Crystal record: CdMgMo2O8 (P2)

This crystal was modelled from CdZnW2O8 (P2; itself made from ZnWO4 by substitution) by replacing Zn by Mg, then replacing W by Mo.

We optimised the atoms and lattice with plane-wave PBE in GPAW, keeping the symmetry. We then ran the hybrid HSE06 (VASP) and r2SCAN (VASP) on the result. For comparison we relaxed it with the machine-learned potential PET-MAD-S 1.6.

Computing times, on virtual CPUs of a shared server
Method | k-points | One run
PBE (GPAW) | 5×5×5 | 2.5 min on 4 CPUs
r2SCAN (VASP) | 5×5×5 | not given
HSE06 (VASP) | 3×3×3 | not given
PET-MAD-S 1.6 | n/a | under 1 s on 1 CPU
One run is the wall time to compute the 12-atom cell from scratch, at fixed geometry with those k-points, plus any analysis of its bands, orbitals and charges, which differs between methods.

The HSE06 k-mesh misses a band edge, which was reached by a step of 0.12 eV along the PBE bands.

The crystal is monoclinic (P2). Its primitive cell in fractional coordinates:
a, b, c = 4.897, 5.903, 5.006 Å; α, β, γ = 90°, 90.51°, 90°
O 0.782 0.107 0.7998
O 0.218 0.107 0.2002
O 0.1986 0.904 0.6983
O 0.8014 0.904 0.3017
O 0.7528 0.3648 0.3412
O 0.2472 0.3648 0.6588
O 0.2472 0.623 0.129
O 0.7528 0.623 0.871
Mg 0.5 0.3085 0
Cd 0.5 0.6901 0.5
Mo 0 0.1877 0.5
Mo 0 0.8159 0

Mg has 6 O at 2.09 to 2.33 Å; Cd has 6 O at 2.19 to 2.42 Å; Mo has 6 O at 1.78 to 2.25 Å.

Property | Method and value
Band gap (eV) | PBE gives 2.37, HSE06 gives 3.76, r2SCAN gives 2.77
Formation energy (eV/atom) | PBE gives −1.982
Volume per atom (Å³) | PBE gives 12.06, PET-MAD-S 1.6 gives 11.69
Harmonic-mean electron mass (m_e) | PBE gives 1.594, r2SCAN gives 1.690

In PBE the gap is direct; the valence edge is mainly O p; the conduction edge is mainly Mo d.

At 0 K, PET-MAD-S 1.6 finds it unstable against strain.